Relaxed structures: SrLaRu2Ge2

In SrLaRu2Ge2, one Ge atom in 8 (site 1 of 2) was replaced by Zn or Ga. All runs used one cell of 24 atoms, in which the atoms and the lattice relaxed.

Zn substituting for Ge (site 1 of 2) in SrLaRu2Ge2 (P4mm), 1 in 8, relaxed in r2SCAN:
{"group": "I4mm", "cell": {"a": 8.77, "c": 14.324}, "sites": [["Ge", "2a", 0, 0, 0.7508], ["Ge", "4b", 0, 0.5, 0.2492], ["Ge", "8c", 0.2497, 0.2497, 0.0804], ["La", "8c", 0.2463, 0.2463, 0.3083], ["Ru", "8d", 0, 0.249, 0.6652], ["Ru", "8d", 0, 0.2534, 0.1638], ["Sr", "2a", 0, 0, 0.0032], ["Sr", "2a", 0, 0, 0.5036], ["Sr", "4b", 0, 0.5, 0.0032], ["Zn", "2a", 0, 0, 0.2567]]}

Zn substituting for Ge (site 1 of 2) in SrLaRu2Ge2 (P4mm), 1 in 8, relaxed in PBEsol:
{"group": "I4mm", "cell": {"a": 8.689, "c": 14.079}, "sites": [["Ge", "2a", 0, 0, 0.7524], ["Ge", "4b", 0, 0.5, 0.2514], ["Ge", "8c", 0.2494, 0.2494, 0.0783], ["La", "8c", 0.2474, 0.2474, 0.3101], ["Ru", "8d", 0, 0.2492, 0.6649], ["Ru", "8d", 0, 0.2526, 0.1645], ["Sr", "2a", 0, 0, 0.0013], ["Sr", "2a", 0, 0, 0.5015], ["Sr", "4b", 0, 0.5, 0.0012], ["Zn", "2a", 0, 0, 0.2585]]}

Zn substituting for Ge (site 1 of 2) in SrLaRu2Ge2 (P4mm), 1 in 8, relaxed in HSE06:
{"group": "I4mm", "cell": {"a": 8.762, "c": 14.437}, "sites": [["Ge", "2a", 0, 0, 0.7476], ["Ge", "4b", 0, 0.5, 0.2468], ["Ge", "8c", 0.2496, 0.2496, 0.0837], ["La", "8c", 0.2471, 0.2471, 0.3075], ["Ru", "8d", 0, 0.2492, 0.665], ["Ru", "8d", 0, 0.255, 0.1633], ["Sr", "2a", 0, 0, 0.005], ["Sr", "2a", 0, 0, 0.5047], ["Sr", "4b", 0, 0.5, 0.0038], ["Zn", "2a", 0, 0, 0.2532]]}

Ga substituting for Ge (site 1 of 2) in SrLaRu2Ge2 (P4mm), 1 in 8, relaxed in r2SCAN:
{"group": "I4mm", "cell": {"a": 8.749, "c": 14.346}, "sites": [["Ga", "2a", 0, 0, 0.2522], ["Ge", "2a", 0, 0, 0.7508], ["Ge", "4b", 0, 0.5, 0.2498], ["Ge", "8c", 0.25, 0.25, 0.5794], ["La", "8c", 0.2487, 0.2487, 0.31], ["Ru", "8d", 0, 0.2493, 0.6653], ["Ru", "8d", 0, 0.2523, 0.1641], ["Sr", "2a", 0, 0, 0.003], ["Sr", "2a", 0, 0, 0.503], ["Sr", "4b", 0, 0.5, 0.0027]]}

Ga substituting for Ge (site 1 of 2) in SrLaRu2Ge2 (P4mm), 1 in 8, relaxed in PBEsol:
{"group": "I4mm", "cell": {"a": 8.667, "c": 14.114}, "sites": [["Ga", "2a", 0, 0, 0.2546], ["Ge", "2a", 0, 0, 0.7526], ["Ge", "4b", 0, 0.5, 0.2519], ["Ge", "8c", 0.2499, 0.2499, 0.0775], ["La", "8c", 0.249, 0.249, 0.3118], ["Ru", "8d", 0, 0.2495, 0.6652], ["Ru", "8d", 0, 0.252, 0.1643], ["Sr", "2a", 0, 0, 0.001], ["Sr", "2a", 0, 0, 0.5011], ["Sr", "4b", 0, 0.5, 0.0007]]}

Ga substituting for Ge (site 1 of 2) in SrLaRu2Ge2 (P4mm), 1 in 8, relaxed in HSE06:
{"group": "I4mm", "cell": {"a": 8.731, "c": 14.483}, "sites": [["Ga", "2a", 0, 0, 0.2491], ["Ge", "2a", 0, 0, 0.7478], ["Ge", "4b", 0, 0.5, 0.2471], ["Ge", "8c", 0.25, 0.25, 0.5827], ["La", "8c", 0.2491, 0.2491, 0.3091], ["Ru", "8d", 0, 0.2494, 0.6651], ["Ru", "8d", 0, 0.2529, 0.1638], ["Sr", "2a", 0, 0, 0.0044], ["Sr", "2a", 0, 0, 0.5039], ["Sr", "4b", 0, 0.5, 0.0036]]}

Ga substituting for Ge (site 1 of 2) in SrLaRu2Ge2 (P4mm), 1 in 8, relaxed in HISS:
{"group": "I4mm", "cell": {"a": 8.729, "c": 14.444}, "sites": [["Ga", "2a", 0, 0, 0.2471], ["Ge", "2a", 0, 0, 0.7464], ["Ge", "4b", 0, 0.5, 0.2456], ["Ge", "8c", 0.2499, 0.2499, 0.584], ["La", "8c", 0.2491, 0.2491, 0.309], ["Ru", "8d", 0, 0.2493, 0.6649], ["Ru", "8d", 0, 0.2531, 0.1634], ["Sr", "2a", 0, 0, 0.0055], ["Sr", "2a", 0, 0, 0.5049], ["Sr", "4b", 0, 0.5, 0.0048]]}
